Relaxed structures: In2NP

Hydrostatic pressure was applied to In2NP. The atoms and the lattice relaxed at each pressure.

In2NP (P3m1), relaxed in r2SCAN (our DFT code):
{"group": "P3m1", "cell": {"a": 3.845, "c": 19.05}, "sites": [["In", "1a", 0, 0, 0.1731], ["In", "1a", 0, 0, 0.5049], ["In", "1a", 0, 0, 0.8384], ["In", "1c", "2/3", "1/3", 0.3621], ["In", "1c", "2/3", "1/3", 0.6472], ["In", "1c", "2/3", "1/3", 0.9825], ["N", "1a", 0, 0, 0.6181], ["N", "1a", 0, 0, 0.9524], ["N", "1c", "2/3", "1/3", 0.4762], ["P", "1a", 0, 0, 0.3058], ["P", "1c", "2/3", "1/3", 0.1172], ["P", "1c", "2/3", "1/3", 0.7821]]}

In2NP (P3m1), relaxed in BEEF-vdW (VASP):
{"group": "P3m1", "cell": {"a": 3.904, "c": 19.334}, "sites": [["In", "1a", 0, 0, 0.1728], ["In", "1a", 0, 0, 0.5048], ["In", "1a", 0, 0, 0.8384], ["In", "1c", "2/3", "1/3", 0.3609], ["In", "1c", "2/3", "1/3", 0.6482], ["In", "1c", "2/3", "1/3", 0.9834], ["N", "1a", 0, 0, 0.6181], ["N", "1a", 0, 0, 0.9525], ["N", "1c", "2/3", "1/3", 0.475], ["P", "1a", 0, 0, 0.3053], ["P", "1c", "2/3", "1/3", 0.1178], ["P", "1c", "2/3", "1/3", 0.7828]]}

In2NP (P3m1), relaxed in r2SCAN+D4 (our DFT code):
{"group": "P3m1", "cell": {"a": 3.832, "c": 19.002}, "sites": [["In", "1a", 0, 0, 0.1731], ["In", "1a", 0, 0, 0.5049], ["In", "1a", 0, 0, 0.8385], ["In", "1c", "2/3", "1/3", 0.3622], ["In", "1c", "2/3", "1/3", 0.6471], ["In", "1c", "2/3", "1/3", 0.9825], ["N", "1a", 0, 0, 0.6181], ["N", "1a", 0, 0, 0.9525], ["N", "1c", "2/3", "1/3", 0.4764], ["P", "1a", 0, 0, 0.3057], ["P", "1c", "2/3", "1/3", 0.117], ["P", "1c", "2/3", "1/3", 0.7819]]}

In2NP (P3m1), at 0.5 GPa, relaxed in r2SCAN (our DFT code):
{"group": "P3m1", "cell": {"a": 3.838, "c": 19.021}, "sites": [["In", "1a", 0, 0, 0.1731], ["In", "1a", 0, 0, 0.5049], ["In", "1a", 0, 0, 0.8384], ["In", "1c", "2/3", "1/3", 0.3622], ["In", "1c", "2/3", "1/3", 0.6472], ["In", "1c", "2/3", "1/3", 0.9825], ["N", "1a", 0, 0, 0.6181], ["N", "1a", 0, 0, 0.9525], ["N", "1c", "2/3", "1/3", 0.4763], ["P", "1a", 0, 0, 0.3057], ["P", "1c", "2/3", "1/3", 0.1171], ["P", "1c", "2/3", "1/3", 0.782]]}

In2NP (P3m1), at 0.5 GPa, relaxed in PBEsol (our DFT code):
{"group": "P3m1", "cell": {"a": 3.818, "c": 18.979}, "sites": [["In", "1a", 0, 0, 0.1733], ["In", "1a", 0, 0, 0.5048], ["In", "1a", 0, 0, 0.8387], ["In", "1c", "2/3", "1/3", 0.3623], ["In", "1c", "2/3", "1/3", 0.6472], ["In", "1c", "2/3", "1/3", 0.9824], ["N", "1a", 0, 0, 0.6182], ["N", "1a", 0, 0, 0.9527], ["N", "1c", "2/3", "1/3", 0.4764], ["P", "1a", 0, 0, 0.3054], ["P", "1c", "2/3", "1/3", 0.1168], ["P", "1c", "2/3", "1/3", 0.7818]]}

In2NP (P3m1), at 0.5 GPa, relaxed in r2SCAN+D4 (our DFT code):
{"group": "P3m1", "cell": {"a": 3.824, "c": 18.974}, "sites": [["In", "1a", 0, 0, 0.1732], ["In", "1a", 0, 0, 0.5049], ["In", "1a", 0, 0, 0.8385], ["In", "1c", "2/3", "1/3", 0.3623], ["In", "1c", "2/3", "1/3", 0.6471], ["In", "1c", "2/3", "1/3", 0.9825], ["N", "1a", 0, 0, 0.6182], ["N", "1a", 0, 0, 0.9526], ["N", "1c", "2/3", "1/3", 0.4764], ["P", "1a", 0, 0, 0.3056], ["P", "1c", "2/3", "1/3", 0.1169], ["P", "1c", "2/3", "1/3", 0.7818]]}

In2NP (P3m1), at 1 GPa, relaxed in r2SCAN (our DFT code):
{"group": "P3m1", "cell": {"a": 3.83, "c": 18.994}, "sites": [["In", "1a", 0, 0, 0.1731], ["In", "1a", 0, 0, 0.5049], ["In", "1a", 0, 0, 0.8385], ["In", "1c", "2/3", "1/3", 0.3622], ["In", "1c", "2/3", "1/3", 0.6472], ["In", "1c", "2/3", "1/3", 0.9825], ["N", "1a", 0, 0, 0.6182], ["N", "1a", 0, 0, 0.9526], ["N", "1c", "2/3", "1/3", 0.4764], ["P", "1a", 0, 0, 0.3056], ["P", "1c", "2/3", "1/3", 0.117], ["P", "1c", "2/3", "1/3", 0.7819]]}

In2NP (P3m1), at 1 GPa, relaxed in PBEsol (our DFT code):
{"group": "P3m1", "cell": {"a": 3.81, "c": 18.95}, "sites": [["In", "1a", 0, 0, 0.1733], ["In", "1a", 0, 0, 0.5048], ["In", "1a", 0, 0, 0.8387], ["In", "1c", "2/3", "1/3", 0.3624], ["In", "1c", "2/3", "1/3", 0.6472], ["In", "1c", "2/3", "1/3", 0.9824], ["N", "1a", 0, 0, 0.6183], ["N", "1a", 0, 0, 0.9528], ["N", "1c", "2/3", "1/3", 0.4765], ["P", "1a", 0, 0, 0.3054], ["P", "1c", "2/3", "1/3", 0.1167], ["P", "1c", "2/3", "1/3", 0.7817]]}

In2NP (P3m1), at 1 GPa, relaxed in r2SCAN+D4 (our DFT code):
{"group": "P3m1", "cell": {"a": 3.817, "c": 18.947}, "sites": [["In", "1a", 0, 0, 0.1732], ["In", "1a", 0, 0, 0.5049], ["In", "1a", 0, 0, 0.8385], ["In", "1c", "2/3", "1/3", 0.3623], ["In", "1c", "2/3", "1/3", 0.6471], ["In", "1c", "2/3", "1/3", 0.9825], ["N", "1a", 0, 0, 0.6183], ["N", "1a", 0, 0, 0.9526], ["N", "1c", "2/3", "1/3", 0.4765], ["P", "1a", 0, 0, 0.3055], ["P", "1c", "2/3", "1/3", 0.1168], ["P", "1c", "2/3", "1/3", 0.7817]]}

In2NP (P3m1), at 1.5 GPa, relaxed in r2SCAN (our DFT code):
{"group": "P3m1", "cell": {"a": 3.823, "c": 18.967}, "sites": [["In", "1a", 0, 0, 0.1732], ["In", "1a", 0, 0, 0.5049], ["In", "1a", 0, 0, 0.8385], ["In", "1c", "2/3", "1/3", 0.3622], ["In", "1c", "2/3", "1/3", 0.6471], ["In", "1c", "2/3", "1/3", 0.9825], ["N", "1a", 0, 0, 0.6182], ["N", "1a", 0, 0, 0.9526], ["N", "1c", "2/3", "1/3", 0.4765], ["P", "1a", 0, 0, 0.3056], ["P", "1c", "2/3", "1/3", 0.1169], ["P", "1c", "2/3", "1/3", 0.7818]]}

In2NP (P3m1), at 1.5 GPa, relaxed in PBEsol (our DFT code):
{"group": "P3m1", "cell": {"a": 3.803, "c": 18.923}, "sites": [["In", "1a", 0, 0, 0.1733], ["In", "1a", 0, 0, 0.5048], ["In", "1a", 0, 0, 0.8387], ["In", "1c", "2/3", "1/3", 0.3624], ["In", "1c", "2/3", "1/3", 0.6472], ["In", "1c", "2/3", "1/3", 0.9824], ["N", "1a", 0, 0, 0.6183], ["N", "1a", 0, 0, 0.9528], ["N", "1c", "2/3", "1/3", 0.4765], ["P", "1a", 0, 0, 0.3053], ["P", "1c", "2/3", "1/3", 0.1165], ["P", "1c", "2/3", "1/3", 0.7816]]}

In2NP (P3m1), at 1.5 GPa, relaxed in BEEF-vdW (VASP):
{"group": "P3m1", "cell": {"a": 3.876, "c": 19.23}, "sites": [["In", "1a", 0, 0, 0.1729], ["In", "1a", 0, 0, 0.5048], ["In", "1a", 0, 0, 0.8385], ["In", "1c", "2/3", "1/3", 0.3611], ["In", "1c", "2/3", "1/3", 0.6482], ["In", "1c", "2/3", "1/3", 0.9833], ["N", "1a", 0, 0, 0.6183], ["N", "1a", 0, 0, 0.9527], ["N", "1c", "2/3", "1/3", 0.4753], ["P", "1a", 0, 0, 0.3051], ["P", "1c", "2/3", "1/3", 0.1174], ["P", "1c", "2/3", "1/3", 0.7825]]}

In2NP (P3m1), at 1.5 GPa, relaxed in r2SCAN+D4 (our DFT code):
{"group": "P3m1", "cell": {"a": 3.81, "c": 18.921}, "sites": [["In", "1a", 0, 0, 0.1732], ["In", "1a", 0, 0, 0.5049], ["In", "1a", 0, 0, 0.8385], ["In", "1c", "2/3", "1/3", 0.3624], ["In", "1c", "2/3", "1/3", 0.6471], ["In", "1c", "2/3", "1/3", 0.9825], ["N", "1a", 0, 0, 0.6183], ["N", "1a", 0, 0, 0.9527], ["N", "1c", "2/3", "1/3", 0.4766], ["P", "1a", 0, 0, 0.3055], ["P", "1c", "2/3", "1/3", 0.1167], ["P", "1c", "2/3", "1/3", 0.7816]]}
